Relaxed structures: ZrAuAl

In ZrAuAl, every Zr atom was replaced by Ti or Hf. Each began in the structure of ZrAuAl, and the atoms and the lattice relaxed within its symmetry.

ZrAuAl (F-43m), relaxed in LDA (GPAW):
{"group": "F-43m", "cell": {"a": 6.205}, "sites": [["Al", "4b", 0, 0, 0.5], ["Au", "4c", 0.25, 0.25, 0.25], ["Zr", "4a", 0, 0, 0]]}

ZrAuAl (F-43m), relaxed in MS2 (GPAW):
{"group": "F-43m", "cell": {"a": 6.268}, "sites": [["Al", "4b", 0, 0, 0.5], ["Au", "4c", 0.25, 0.25, 0.25], ["Zr", "4a", 0, 0, 0]]}

TiAuAl (F-43m), relaxed in LDA (GPAW):
{"group": "F-43m", "cell": {"a": 5.993}, "sites": [["Al", "4b", 0, 0, 0.5], ["Au", "4c", 0.25, 0.25, 0.25], ["Ti", "4a", 0, 0, 0]]}

TiAuAl (F-43m), relaxed in MS2 (GPAW):
{"group": "F-43m", "cell": {"a": 6.056}, "sites": [["Al", "4b", 0, 0, 0.5], ["Au", "4c", 0.25, 0.25, 0.25], ["Ti", "4a", 0, 0, 0]]}

HfAuAl (F-43m), relaxed in LDA (GPAW):
{"group": "F-43m", "cell": {"a": 6.173}, "sites": [["Al", "4b", 0, 0, 0.5], ["Au", "4c", 0.25, 0.25, 0.25], ["Hf", "4a", 0, 0, 0]]}

HfAuAl (F-43m), relaxed in MS2 (GPAW):
{"group": "F-43m", "cell": {"a": 6.223}, "sites": [["Al", "4b", 0, 0, 0.5], ["Au", "4c", 0.25, 0.25, 0.25], ["Hf", "4a", 0, 0, 0]]}

TiAuAl (F-43m), held on the lattice of ZrAuAl, relaxed in r2SCAN (VASP):
{"group": "F-43m", "cell": {"a": 6.29}, "sites": [["Al", "4b", 0, 0, 0.5], ["Au", "4c", 0.25, 0.25, 0.25], ["Ti", "4a", 0, 0, 0]]}

TiAuAl (F-43m), held on the lattice of ZrAuAl, relaxed in PBEsol (VASP):
{"group": "F-43m", "cell": {"a": 6.252}, "sites": [["Al", "4b", 0, 0, 0.5], ["Au", "4c", 0.25, 0.25, 0.25], ["Ti", "4a", 0, 0, 0]]}

TiAuAl (F-43m), held on the lattice of ZrAuAl, relaxed in LDA (GPAW):
{"group": "F-43m", "cell": {"a": 6.205}, "sites": [["Al", "4b", 0, 0, 0.5], ["Au", "4c", 0.25, 0.25, 0.25], ["Ti", "4a", 0, 0, 0]]}

TiAuAl (F-43m), held on the lattice of ZrAuAl, relaxed in MS2 (GPAW):
{"group": "F-43m", "cell": {"a": 6.268}, "sites": [["Al", "4b", 0, 0, 0.5], ["Au", "4c", 0.25, 0.25, 0.25], ["Ti", "4a", 0, 0, 0]]}
